Relaxed structures: HfSnO4

Biaxial strain was applied to HfSnO4 in the (001) plane. Positive strain is tensile. Indices refer to the conventional cell of the ordered crystal (Cmmm). On the tetragonal axes of the simpler crystal in which Sn and Hf aren't told apart, (001) is of the type {001}. The atoms and the rest of the lattice relaxed, so that the only stress is the imposed one.

HfSnO4 (Cmmm), relaxed in r2SCAN (VASP):
{"group": "Cmmm", "cell": {"a": 6.769, "b": 6.819, "c": 3.198}, "sites": [["Hf", "2c", 0, 0.5, 0.5], ["O", "4g", 0.1947, 0.5, 0], ["O", "4j", 0, 0.1948, 0.5], ["Sn", "2a", 0, 0, 0]]}

HfSnO4 (Cmmm), -1.5% biaxial strain in the (001) plane, relaxed in r2SCAN (VASP):
{"group": "Cmmm", "cell": {"a": 6.667, "b": 6.717, "c": 3.231}, "sites": [["Hf", "2c", 0, 0.5, 0.5], ["O", "4g", 0.1944, 0.5, 0], ["O", "4j", 0, 0.1941, 0.5], ["Sn", "2a", 0, 0, 0]]}

HfSnO4 (Cmmm), -3% biaxial strain in the (001) plane, relaxed in r2SCAN (VASP):
{"group": "Cmmm", "cell": {"a": 6.566, "b": 6.615, "c": 3.268}, "sites": [["Hf", "2c", 0, 0.5, 0.5], ["O", "4g", 0.1936, 0.5, 0], ["O", "4j", 0, 0.1932, 0.5], ["Sn", "2a", 0, 0, 0]]}

HfSnO4 (Cmmm), -3% biaxial strain in the (001) plane, relaxed in PBEsol (VASP):
{"group": "Cmmm", "cell": {"a": 6.571, "b": 6.62, "c": 3.266}, "sites": [["Hf", "2c", 0, 0.5, 0.5], ["O", "4g", 0.1929, 0.5, 0], ["O", "4j", 0, 0.1935, 0.5], ["Sn", "2a", 0, 0, 0]]}

HfSnO4 (Cmmm), -4.5% biaxial strain in the (001) plane, relaxed in r2SCAN (VASP):
{"group": "Cmmm", "cell": {"a": 6.464, "b": 6.512, "c": 3.309}, "sites": [["Hf", "2c", 0, 0.5, 0.5], ["O", "4g", 0.1926, 0.5, 0], ["O", "4j", 0, 0.1919, 0.5], ["Sn", "2a", 0, 0, 0]]}

HfSnO4 (Cmmm), -4.5% biaxial strain in the (001) plane, relaxed in PBEsol (VASP):
{"group": "Cmmm", "cell": {"a": 6.469, "b": 6.518, "c": 3.308}, "sites": [["Hf", "2c", 0, 0.5, 0.5], ["O", "4g", 0.1919, 0.5, 0], ["O", "4j", 0, 0.1922, 0.5], ["Sn", "2a", 0, 0, 0]]}

HfSnO4 (Cmmm), -4.5% biaxial strain in the (001) plane, other dimensions held, relaxed in r2SCAN (VASP):
{"group": "Cmmm", "cell": {"a": 6.464, "b": 6.512, "c": 3.198}, "sites": [["Hf", "2c", 0, 0.5, 0.5], ["O", "4g", 0.1947, 0.5, 0], ["O", "4j", 0, 0.1934, 0.5], ["Sn", "2a", 0, 0, 0]]}

HfSnO4 (Cmmm), -4.5% biaxial strain in the (001) plane, other dimensions held, relaxed in PBEsol (VASP):
{"group": "Cmmm", "cell": {"a": 6.469, "b": 6.518, "c": 3.195}, "sites": [["Hf", "2c", 0, 0.5, 0.5], ["O", "4g", 0.1942, 0.5, 0], ["O", "4j", 0, 0.1937, 0.5], ["Sn", "2a", 0, 0, 0]]}
